Relaxed structures: Cu2HgGeS2Se2

In Cu2HgGeS2Se2, every Ge atom was replaced by Ti or Pb. Each began in the structure of Cu2HgGeS2Se2, and the atoms and the lattice relaxed within its symmetry.

Cu2HgGeS2Se2 (Fmm2), relaxed in PBEsol (VASP):
{"group": "Fmm2", "cell": {"a": 7.904, "b": 7.944, "c": 10.761}, "sites": [["Cu", "8b", 0.25, 0.25, 0.001], ["Ge", "4a", 0, 0, 0.7323], ["Hg", "4a", 0, 0, 0.2329], ["S", "8d", 0.2264, 0, 0.6005], ["Se", "8c", 0, 0.231, 0.8753]]}

Cu2HgTiS2Se2 (Fmm2), relaxed in PBEsol (VASP):
{"group": "Fmm2", "cell": {"a": 7.848, "b": 7.871, "c": 10.965}, "sites": [["Cu", "8b", 0.25, 0.25, 0.4988], ["Hg", "4a", 0, 0, 0.761], ["S", "8c", 0, 0.2341, 0.3986], ["Se", "8d", 0.2248, 0, 0.1252], ["Ti", "4a", 0, 0, 0.2751]]}

Cu2HgPbS2Se2 (Fmm2), relaxed in PBEsol (VASP):
{"group": "Fmm2", "cell": {"a": 8.04, "b": 8.108, "c": 11.436}, "sites": [["Cu", "8b", 0.25, 0.25, 0.0012], ["Hg", "4a", 0, 0, 0.7703], ["Pb", "4a", 0, 0, 0.2649], ["S", "8c", 0, 0.2473, 0.909], ["Se", "8d", 0.2424, 0, 0.6128]]}

Cu2HgPbS2Se2 (Fmm2), held on the lattice of Cu2HgGeS2Se2, relaxed in r2SCAN (VASP):
{"group": "Fmm2", "cell": {"a": 7.972, "b": 8.012, "c": 10.792}, "sites": [["Cu", "8b", 0.25, 0.25, 0.0005], ["Hg", "4a", 0, 0, 0.2281], ["Pb", "4a", 0, 0, 0.7368], ["S", "8d", 0.2486, 0, 0.5899], ["Se", "8c", 0, 0.2439, 0.3865]]}

Cu2HgPbS2Se2 (Fmm2), held on the lattice of Cu2HgGeS2Se2, relaxed in PBEsol (VASP):
{"group": "Fmm2", "cell": {"a": 7.907, "b": 7.944, "c": 10.758}, "sites": [["Cu", "8b", 0.25, 0.25, 0.0005], ["Hg", "4a", 0, 0, 0.2275], ["Pb", "4a", 0, 0, 0.7371], ["S", "8d", 0.2499, 0, 0.5891], ["Se", "8c", 0, 0.2418, 0.3874]]}
